Relaxed structures: Mg2NiZnSn2

Films of Mg2NiZnSn2 with (11-20) faces were cut to different thicknesses. Each has the bulk's composition, and bare surfaces. The in-plane lattice was held at the bulk's, and all atoms relaxed.

The (11-20) surface of Mg2NiZnSn2 (R3m), 4.4 Å film, relaxed in PBEsol (VASP):
12
Lattice="7.6153 0 0 -2.5027 7.1354 0 0 0 15.1829" pbc="T T F"
Mg 3.91 0.144 6.345
Zn -1.286 6.283 6.329
Mg 6.276 3.434 6.545
Sn 3.768 5.187 6.47
Sn 1.417 1.879 6.629
Ni 3.781 2.695 6.832
Ni 2.53 6.263 8.35
Sn 0.166 5.447 8.554
Mg 5.025 7.002 8.637
Sn 5.02 1.62 8.713
Mg 2.659 3.712 8.838
Zn -0.035 2.715 8.854

The (11-20) surface of Mg2NiZnSn2 (R3m), 6.5 Å film, relaxed in PBEsol (VASP):
18
Lattice="7.6153 0 0 -2.5027 7.1354 0 0 0 17.3657" pbc="T T F"
Sn 1.421 1.903 6.325
Mg 6.319 3.46 6.433
Zn -1.338 6.314 6.351
Sn 3.731 5.233 6.55
Mg 3.888 0.061 6.555
Ni 3.788 2.709 6.642
Sn 5.041 1.759 8.683
Zn 0.072 2.633 8.683
Mg 2.586 3.54 8.683
Sn 0.111 5.398 8.683
Ni 2.607 6.213 8.683
Mg 5.062 7.103 8.683
Ni 3.788 2.709 10.724
Mg 3.888 0.061 10.811
Sn 3.731 5.233 10.816
Mg 6.319 3.46 10.933
Sn 1.421 1.903 11.041
Zn -1.338 6.314 11.015

The (11-20) surface of Mg2NiZnSn2 (R3m), 8.7 Å film, relaxed in PBEsol (VASP):
24
Lattice="7.6153 0 0 -2.5027 7.1354 0 0 0 19.5486" pbc="T T F"
Sn 1.387 1.944 6.365
Mg 6.285 3.398 6.428
Zn -1.345 6.351 6.355
Mg 3.883 0.129 6.55
Sn 3.807 5.191 6.59
Ni 3.756 2.718 6.733
Sn 0.131 5.358 8.522
Ni 2.596 6.217 8.597
Sn 5.032 1.762 8.711
Zn 0.058 2.646 8.71
Mg 5.029 7.11 8.674
Mg 2.613 3.556 8.823
Mg 1.362 7.123 10.725
Sn 3.78 5.33 10.837
Zn -1.193 6.213 10.839
Mg 6.281 3.543 10.875
Sn 1.382 1.791 11.026
Ni 3.847 2.65 10.951
Ni 2.505 6.286 12.815
Sn 5.058 1.624 12.959
Mg 2.631 3.696 12.998
Mg 5.034 6.966 13.121
Zn -0.094 2.783 13.193
Sn 0.136 5.511 13.183
